Relaxed structures: LiMg2Tl

In LiMg2Tl, every Tl atom was replaced by Zn, Pd or Hg. Each began in the structure of LiMg2Tl, and the atoms and the lattice relaxed within its symmetry.

LiMg2Tl (Fm-3m), unstable to distortion according to a learned potential, relaxed in r2SCAN (VASP):
{"group": "Fm-3m", "cell": {"a": 6.887}, "sites": [["Li", "4b", 0, 0, 0.5], ["Mg", "8c", 0.25, 0.25, 0.25], ["Tl", "4a", 0, 0, 0]]}

LiMg2Tl (Fm-3m), unstable to distortion according to a learned potential, relaxed in WC (GPAW):
{"group": "Fm-3m", "cell": {"a": 6.91}, "sites": [["Li", "4b", 0, 0, 0.5], ["Mg", "8c", 0.25, 0.25, 0.25], ["Tl", "4a", 0, 0, 0]]}

LiMg2Zn (Fm-3m), relaxed in r2SCAN (VASP):
{"group": "Fm-3m", "cell": {"a": 6.567}, "sites": [["Li", "4b", 0, 0, 0.5], ["Mg", "8c", 0.25, 0.25, 0.25], ["Zn", "4a", 0, 0, 0]]}

LiMg2Zn (Fm-3m), relaxed in WC (GPAW):
{"group": "Fm-3m", "cell": {"a": 6.574}, "sites": [["Li", "4b", 0, 0, 0.5], ["Mg", "8c", 0.25, 0.25, 0.25], ["Zn", "4a", 0, 0, 0]]}

LiMg2Pd (Fm-3m), relaxed in r2SCAN (VASP):
{"group": "Fm-3m", "cell": {"a": 6.434}, "sites": [["Li", "4b", 0, 0, 0.5], ["Mg", "8c", 0.25, 0.25, 0.25], ["Pd", "4a", 0, 0, 0]]}

LiMg2Pd (Fm-3m), relaxed in WC (GPAW):
{"group": "Fm-3m", "cell": {"a": 6.438}, "sites": [["Li", "4b", 0, 0, 0.5], ["Mg", "8c", 0.25, 0.25, 0.25], ["Pd", "4a", 0, 0, 0]]}

LiMg2Hg (Fm-3m), relaxed in r2SCAN (VASP):
{"group": "Fm-3m", "cell": {"a": 6.714}, "sites": [["Hg", "4a", 0, 0, 0], ["Li", "4b", 0, 0, 0.5], ["Mg", "8c", 0.25, 0.25, 0.25]]}

LiMg2Hg (Fm-3m), relaxed in WC (GPAW):
{"group": "Fm-3m", "cell": {"a": 6.732}, "sites": [["Hg", "4a", 0, 0, 0], ["Li", "4b", 0, 0, 0.5], ["Mg", "8c", 0.25, 0.25, 0.25]]}

LiMg2Hg (Fm-3m), held on the lattice of LiMg2Tl, relaxed in r2SCAN (VASP):
{"group": "Fm-3m", "cell": {"a": 6.887}, "sites": [["Hg", "4a", 0, 0, 0], ["Li", "4b", 0, 0, 0.5], ["Mg", "8c", 0.25, 0.25, 0.25]]}

LiMg2Hg (Fm-3m), held on the lattice of LiMg2Tl, relaxed in PBE (Quantum ESPRESSO):
{"group": "Fm-3m", "cell": {"a": 7.008}, "sites": [["Hg", "4a", 0, 0, 0], ["Li", "4b", 0, 0, 0.5], ["Mg", "8c", 0.25, 0.25, 0.25]]}

LiMg2Hg (Fm-3m), held on the lattice of LiMg2Tl, relaxed in WC (GPAW):
{"group": "Fm-3m", "cell": {"a": 6.91}, "sites": [["Hg", "4a", 0, 0, 0], ["Li", "4b", 0, 0, 0.5], ["Mg", "8c", 0.25, 0.25, 0.25]]}
